Relaxed structures: W3Mo2Si10

Films of W3Mo2Si10 were cut with (001) or (010) faces. Each has the bulk's composition, and bare surfaces. Indices refer to the conventional cell of the ordered crystal (Fmmm). On the tetragonal axes of the simpler crystal in which Mo and W aren't told apart, (001) is of the type {110} and (010) is of the type {001}. The in-plane lattice was held at the bulk's, and all atoms relaxed.

W3Mo2Si10 (Fmmm), relaxed in r2SCAN (VASP):
{"group": "Fmmm", "cell": {"a": 4.54, "b": 7.81, "c": 22.694}, "sites": [["Mo", "8i", 0, 0, 0.2002], ["Si", "8h", 0, 0.1652, 0.5], ["Si", "16m", 0, 0.1647, 0.2998], ["Si", "16m", 0, 0.165, 0.1002], ["W", "4a", 0, 0, 0], ["W", "8i", 0, 0, 0.3998]]}

W3Mo2Si10 (Fmmm), relaxed in WC (SIESTA):
{"group": "Fmmm", "cell": {"a": 4.539, "b": 7.844, "c": 22.694}, "sites": [["Mo", "8i", 0, 0, 0.2002], ["Si", "8h", 0, 0.1658, 0.5], ["Si", "16m", 0, 0.1652, 0.2998], ["Si", "16m", 0, 0.1655, 0.1003], ["W", "4a", 0, 0, 0], ["W", "8i", 0, 0, 0.3998]]}

The (001) surface of W3Mo2Si10 (Fmmm), 11.3 Å film, relaxed in r2SCAN (VASP):
15
Lattice="4.517 0.0089 0 -2.2428 3.9208 0 0 0 22.0609" pbc="T T F"
Si 3.427 0.64 6.488
Si -1.152 3.29 6.488
Mo 1.137 1.965 6.592
Si 2.252 1.319 8.738
Si 0.022 2.61 8.738
W 0 0 8.782
Si 3.39 0.661 11.03
W 1.137 1.965 11.03
Si -1.115 3.268 11.03
W 0 0 13.279
Si 2.252 1.319 13.323
Si 0.022 2.61 13.323
Mo 1.137 1.965 15.469
Si 3.427 0.64 15.572
Si -1.152 3.29 15.572

The (001) surface of W3Mo2Si10 (Fmmm), 11.3 Å film, relaxed in PBEsol (VASP):
15
Lattice="4.5175 0 0 -2.2508 3.9168 0 0 0 22.0609" pbc="T T F"
Si 3.421 0.634 6.493
Si -1.155 3.282 6.493
Mo 1.133 1.958 6.607
Si 2.252 1.311 8.743
Si 0.015 2.606 8.743
W 0 0 8.791
Si 3.386 0.655 11.03
W 1.133 1.958 11.03
Si -1.12 3.262 11.03
W 0 0 13.27
Si 2.252 1.311 13.318
Si 0.015 2.606 13.318
Mo 1.133 1.958 15.454
Si 3.421 0.634 15.567
Si -1.155 3.282 15.567

The (001) surface of W3Mo2Si10 (Fmmm), 11.3 Å film, relaxed in WC (SIESTA):
15
Lattice="4.5313 -0.0001 0 -2.2578 3.9287 0 0 0 22.0609" pbc="T T F"
Si 3.43 0.637 6.466
Si -1.156 3.291 6.466
Mo 1.137 1.964 6.599
Si 2.262 1.313 8.736
Si 0.012 2.615 8.736
W 0 0 8.786
Si 3.395 0.658 11.03
W 1.137 1.964 11.03
Si -1.121 3.271 11.03
W 0 0 13.275
Si 2.262 1.313 13.325
Si 0.012 2.615 13.325
Mo 1.137 1.964 15.462
Si 3.43 0.637 15.594
Si -1.156 3.291 15.594

The (010) surface of W3Mo2Si10 (Fmmm), 7.8 Å film, relaxed in r2SCAN (VASP):
30
Lattice="11.572 -0.0005 0 -0.8905 4.4522 0 0 0 19.499" pbc="T T F"
Si 0 0 6.594
Si 4.455 0.891 6.623
Si 8.9 1.78 6.61
Si 1.781 2.671 6.61
Si 6.226 3.561 6.623
W 2.225 0.445 7.828
Mo 6.673 1.335 7.834
W -0.445 2.226 7.837
Mo 4.008 3.117 7.834
W 8.456 4.007 7.828
Si 0 0 9.12
Si 4.455 0.891 9.123
Si 8.897 1.78 9.122
Si 1.785 2.672 9.122
Si 6.227 3.561 9.123
Si 2.23 0.446 10.377
Si 6.672 1.335 10.376
Si -0.445 2.226 10.379
Si 4.01 3.117 10.376
Si 8.451 4.006 10.377
W 0 0 11.662
Mo 4.453 0.891 11.665
W 8.902 1.781 11.671
W 1.78 2.671 11.671
Mo 6.228 3.561 11.665
Si 2.227 0.445 12.889
Si 6.672 1.335 12.876
Si -0.445 2.226 12.905
Si 4.01 3.117 12.876
Si 8.455 4.006 12.889

The (010) surface of W3Mo2Si10 (Fmmm), 7.8 Å film, relaxed in PBEsol (VASP):
30
Lattice="11.5363 0 0 -0.8876 4.4376 0 0 0 19.499" pbc="T T F"
Si 0 0 6.575
Si 4.445 0.889 6.61
Si 8.87 1.774 6.592
Si 1.779 2.663 6.592
Si 6.204 3.548 6.61
W 2.217 0.444 7.823
Mo 6.654 1.331 7.833
W -0.444 2.219 7.833
Mo 3.995 3.107 7.833
W 8.431 3.994 7.823
Si 0 0 9.116
Si 4.443 0.889 9.12
Si 8.868 1.774 9.117
Si 1.781 2.664 9.117
Si 6.206 3.549 9.12
Si 2.225 0.445 10.382
Si 6.65 1.33 10.379
Si -0.444 2.219 10.383
Si 3.999 3.107 10.379
Si 8.424 3.993 10.382
W 0 0 11.666
Mo 4.439 0.888 11.666
W 8.875 1.775 11.676
W 1.774 2.662 11.676
Mo 6.21 3.55 11.666
Si 2.222 0.445 12.907
Si 6.648 1.33 12.889
Si -0.444 2.219 12.924
Si 4.001 3.108 12.889
Si 8.426 3.993 12.907

The (010) surface of W3Mo2Si10 (Fmmm), 7.8 Å film, relaxed in WC (SIESTA):
30
Lattice="11.5719 0.0002 0 -0.8903 4.4508 0 0 0 19.499" pbc="T T F"
Si 0 0 6.549
Si 4.457 0.891 6.582
Si 8.897 1.78 6.56
Si 1.784 2.671 6.56
Si 6.225 3.56 6.582
W 2.223 0.445 7.819
Mo 6.675 1.335 7.826
W -0.445 2.225 7.827
Mo 4.007 3.116 7.826
W 8.458 4.006 7.819
Si 0 0 9.113
Si 4.457 0.891 9.115
Si 8.894 1.779 9.113
Si 1.787 2.672 9.113
Si 6.225 3.56 9.115
Si 2.233 0.447 10.386
Si 6.67 1.334 10.384
Si -0.445 2.225 10.386
Si 4.011 3.117 10.384
Si 8.449 4.004 10.386
W 0 0 11.672
Mo 4.452 0.891 11.673
W 8.903 1.781 11.68
W 1.778 2.67 11.68
Mo 6.229 3.56 11.673
Si 2.229 0.446 12.939
Si 6.67 1.334 12.917
Si 4.012 3.117 12.917
Si 8.452 4.005 12.939
Si -0.445 2.225 12.95
